W2MoGe2Si4 (Fmm2)

The starting structure is that of WSi2 (I4/mmm), with 1/3 of the Si replaced by Ge and 1/3 of the W replaced by Mo in one ordered arrangement.

How was it computed?
Our DFT code relaxed the cell in r2SCAN, with our DFT code's soft PAW datasets, plane waves to 500 eV, Gaussian smearing of 0.1 eV. A copy was also relaxed with PBEsol (our DFT code) and the machine-learned potential PET-OMAD-S.

Computing times, on virtual CPUs of a shared Intel Xeon (Granite Rapids) server
Method | k-points | One run
r2SCAN (our DFT code) | 7×7×7 | 99 s on 2 CPUs
r2SCAN (VASP) | 7×7×7 | not given
PBEsol (our DFT code) | 7×7×7 | 83 s on 1 CPU
r2SCAN+SOC (our DFT code) | 7×7×7 | 6.7 min on 2 CPUs
PET-OMAD-S | n/a | under 1 s on 1 CPU
One run is the wall time to compute the 9-atom cell from scratch, at fixed geometry with those k-points, plus any analysis of its bands, orbitals and charges, which differs between methods.

The density of states is a broadened average over interpolated bands, and can be 20% or more from the value at the Fermi level itself.

What does the calculation predict?
Property | r2SCAN | PBEsol | PET-OMAD-S
Formation energy (eV/atom) | −0.201 | −0.346 | −0.343
Volume per atom (Å³) | 13.95 | 13.85 | 13.86
Bulk modulus (GPa) | n/a | 214 | 202
Density of states at E_F (states/eV per atom) | 0.09 | 0.12 | n/a
Shear modulus (GPa) | n/a | 182 | 155
Debye temperature from elasticity (K) | n/a | 594 | 549
Highest phonon at Γ (cm⁻¹) | n/a | 417 | 399

It has no band gap in r2SCAN, and the states at the Fermi level are mainly W d and Mo d.

What is known of its stability?
At 0 K, PBEsol finds no imaginary vibration at the zone centre.

Where are the atoms?
The crystal is orthorhombic (Fmm2). Its primitive cell in POSCAR format:
W2MoGe2Si4
1.0
-4.5971 0 0
2.2985 -3.9656 0
-2.2985 0 6.8885
Si Ge Mo W
4 2 1 2
Direct
0.3352 0.6745 0.0041
0.6607 0.3255 0.0041
0.6726 0.675 0.3297
0.9977 0.325 0.3297
0.0011 0.6685 0.6662
0.3326 0.3315 0.6662
0.3355 0 0.329
0.9976 0 0.0048
0.667 0 0.6661